MgCdZr2Ni4In2 (Amm2)

MgCdZr2Ni4In2 was built from MgZrNi2In (Cmmm; itself made from Sc2Ni2In by substitution) by replacing 50% of the Mg by Cd in an ordered pattern.

How was it computed?
Structure relaxed by PBEsol in a DFT program. Relaxed separately: the machine-learned potential PET-OMat-S.

Computing times, on virtual CPUs of a shared Intel Xeon (Granite Rapids) server
Method | k-points | One run
PBEsol | 5×5×10 | 3.7 min on 1 CPU
r2SCAN | 5×5×10 | 3.7 min on 1 CPU
PET-OMat-S | n/a | under 1 s on 1 CPU
One run is the wall time to compute the 10-atom cell from scratch, at fixed geometry with those k-points, plus any analysis of its bands, orbitals and charges, which differs between methods.

A machine-learned potential finds that this structure, once disturbed, distorts and gains at least 7 meV per atom. The density of states is a broadened average over interpolated bands, and can be 20% or more from the value at the Fermi level itself. The properties listed below are for a state with no moment on Ni.

Where are the atoms?
{"space_group": "Amm2 (No. 38)", "abc_angstrom": [3.443, 9.624, 9.977], "angles": [90, 90, 90], "sites": [["Cd", "2b", 0.5, 0, 0.3303], ["Mg", "2b", 0.5, 0, 0.6682], ["Ni", "2a", 0, 0, 0.1241], ["Ni", "4d", 0, 0.3737, 0.0003], ["Ni", "2a", 0, 0, 0.8782], ["Zr", "4e", 0.5, 0.1702, 0.0008], ["In", "4d", 0, 0.2538, 0.2486]]}

What does the calculation predict?
Property | Method and value
Formation energy (eV/atom) | PBEsol gives −0.276, PET-OMat-S gives −0.268
Volume per atom (Å³) | PBEsol gives 16.53, PET-OMat-S gives 17.18
Bulk modulus (GPa) | PET-OMat-S gives 101
Density of states within 0.4 eV of E_F (states/eV per atom) | PBEsol gives 0.60

It has no band gap in PBEsol, and the states at the Fermi level are mainly Ni d and Zr d.

What is known of its stability?
At 0 K, PET-OMat-S finds it unstable, with imaginary vibration in a supercell of 40 atoms (down to 49i cm⁻¹).